Monoclinic In4Ga2Al2Sb5As3 from first principles

In4Ga2Al2Sb5As3 was derived from In2GaAlAs4 (R3m; itself made from GaAs by substitution) by replacing 62.5% of the As by Sb in an ordered pattern.

Method
Structure relaxed by LDA in the program VASP. Relaxed separately: the machine-learned potential PET-OMAD-S.

Computing times, on virtual CPUs of a shared server
Method | k-points | One run
LDA (VASP) | 7×4×2 | 3 min on 4 CPUs
HSEsol (VASP) | 4×2×1 | 2.7 min on 16 CPUs
PET-OMAD-S | n/a | under 1 s on 1 CPU
One run is the wall time to compute the 16-atom cell from scratch, at fixed geometry with those k-points, plus any analysis of its bands, orbitals and charges, which differs between methods.

Structure
The crystal is monoclinic (Pm). Its primitive cell in extended XYZ format, in Å:
16
Lattice="0 -3.7423 2.1606 0 3.7412 6.48 -14.1426 -1.247 -2.1599" pbc="T T T"
Al -3.495 -1.196 2.249
Al -3.346 2.451 4.246
Ga -0.062 3.691 6.392
Ga -0.175 0.047 4.403
Sb -11.73 -1.234 2.183
Sb -8 0.007 0.012
Sb -7.985 -0.008 4.307
Sb -4.178 1.245 6.478
Sb -0.857 -1.248 2.159
As -11.73 2.476 4.288
As -4.184 1.258 2.18
As -0.877 2.492 4.317
In -10.787 -0.053 -0.091
In -10.763 0.046 4.401
In -6.93 1.24 6.469
In -6.829 1.253 2.17

Al has 2 As at 2.47 to 2.55 and 2 Sb at 2.64 to 2.69 Å; Ga has 2 As at 2.47 to 2.55 and 2 Sb at 2.59 to 2.68 Å.

Properties
Formation energy (eV/atom): LDA gives −0.132, PET-OMAD-S gives −0.126
Volume per atom (Å³): LDA gives 28.58, PET-OMAD-S gives 29.23
Bulk modulus (GPa): PET-OMAD-S gives 49

It has no band gap in LDA.

Stability
At 0 K, PET-OMAD-S finds no imaginary vibration in a supercell of 32 atoms. Its LDA energy of mixing from In2GaAlAs4 and In2GaAlSb4 in the R3m structure is +26 meV/atom.